Trigonal Rb2LiIrH6 from first principles

The starting structure is a calculated one from the Alexandria database (agm004965023).

How was it computed?
We optimised the atoms and lattice with plane-wave HSE06 in our DFT code, keeping the symmetry. We then ran the hybrid HSEsol+SOC (our DFT code) on the result. For comparison we relaxed it with r2SCAN (our DFT code).

Computing times, on virtual CPUs of a shared AMD EPYC server
Method | k-points | One run
HSE06 (our DFT code) | 5×5×5 | 46 s on 2 CPUs
HSE06 (VASP) | 3×3×3 | not given
r2SCAN (our DFT code) | 5×5×5 | 16 s on 1 CPU
revTPSS (VASP) | 5×5×5 | not given
TASK (VASP) | 5×5×5 | not given
HSEsol+SOC (our DFT code) | 3×3×3 | 94 s on 2 CPUs
One run is the wall time to compute the 10-atom cell from scratch, at fixed geometry with those k-points, plus any analysis of its bands, orbitals and charges, which differs between methods. Semilocal runs correct the energies, forces and stresses of HSE06 (VASP) and HSEsol+SOC (our DFT code) for a coarse k-mesh, and a single run's time leaves them out.

HSEsol is HSE06's screened hybrid on PBEsol in place of PBE.

Where are the atoms?
The crystal is trigonal (P-3m1). Its primitive cell in JSON:
{"lattice_angstrom": [[3.0004, -5.1969, 0.0], [3.0004, 5.1969, 0.0], [0.0, 0.0, 4.9468]], "species": ["H", "H", "H", "H", "H", "H", "Li", "Rb", "Rb", "Ir"], "fractional": [[0.2632, 0.1316, 0.6976], [0.7368, 0.8684, 0.3024], [0.8684, 0.1316, 0.6976], [0.1316, 0.8684, 0.3024], [0.8684, 0.7368, 0.6976], [0.1316, 0.2632, 0.3024], [0.0, 0.0, 0.0], [0.6667, 0.3333, 0.2712], [0.3333, 0.6667, 0.7288], [0.0, 0.0, 0.5]]}

What is known of its stability?
At 0 K, PBEsol in our DFT code finds no imaginary vibration at the zone centre, though the machine-learned potential PET-OMat-S+D3(BJ) finds almost no stiffness against one strain.

What does the calculation predict?
Band gap (eV): HSE06 gives 4.70, r2SCAN gives 3.78, HSEsol+SOC gives 4.30
Formation energy (eV/atom): HSE06 gives −0.515, r2SCAN gives −0.524
Volume per atom (Å³): HSE06 gives 15.43, r2SCAN gives 15.19
Harmonic-mean electron mass (m_e): r2SCAN gives 1.087, HSEsol+SOC gives 0.976

In HSE06 the gap is indirect; the valence edge is mainly Ir d.